Computed properties of Hg4Sn2S4TeSe (Amm2)

This crystal was modelled from Pb2SnS2Te (I4mm; itself made from PbS by substitution) by replacing 50% of the Te by Se in an ordered pattern, then replacing Pb by Hg.

The DFT code relaxed the cell in PBE, with the DFT code's soft PAW datasets, plane waves to 420 eV, Gaussian smearing of 0.1 eV. A copy was also relaxed with the machine-learned potential PET-OMAD-S.

Computing times, on virtual CPUs of a shared Intel Xeon (Granite Rapids) server
Method | k-points | One run
PBE | 5×5×5 | 3.3 min on 1 CPU
HSE03 | 3×3×3 | 4 min on 4 CPUs
PET-OMAD-S | n/a | under 1 s on 1 CPU
One run is the wall time to compute the 12-atom cell from scratch, at fixed geometry with those k-points, plus any analysis of its bands, orbitals and charges, which differs between methods.

A machine-learned potential finds that this structure, once disturbed, distorts and gains at least 48 meV per atom. The density of states is a broadened average over interpolated bands, and can be 20% or more from the value at the Fermi level itself. The orbitals' densities at the program's own Fermi level add up to more than the PBE density of states. Two such values in three are over 10% too low, and some by half. The formation energy's elemental references include the S8 molecule.

Property | PBE | PET-OMAD-S
Formation energy (eV/atom) | −0.158 | −0.220
Volume per atom (Å³) | 24.81 | 23.00
Bulk modulus (GPa) | n/a | 58
Density of states within 0.4 eV of E_F (states/eV per atom) | 0.28 | n/a

It has no band gap in PBE.

At 0 K, PET-OMAD-S finds no imaginary vibration in a supercell of 48 atoms.

Orthorhombic, Amm2 (No. 38), with a = 5.747 Å, b = 5.757 Å, c = 17.996 Å
S 2b (1/2, 0, 0.6722), 2a (0, 0, 0.1740), 2a (0, 0, 0.8189), 2b (1/2, 0, 0.3201)
Sn 2a (0, 0, 0.6758), 2b (1/2, 0, 0.1777)
Se 2a (0, 0, 0.4905)
Te 2b (1/2, 0, 0.9882)
Hg 2a (0, 0, 0.0123), 2b (1/2, 0, 0.5071), 2b (1/2, 0, 0.8268), 2a (0, 0, 0.3364)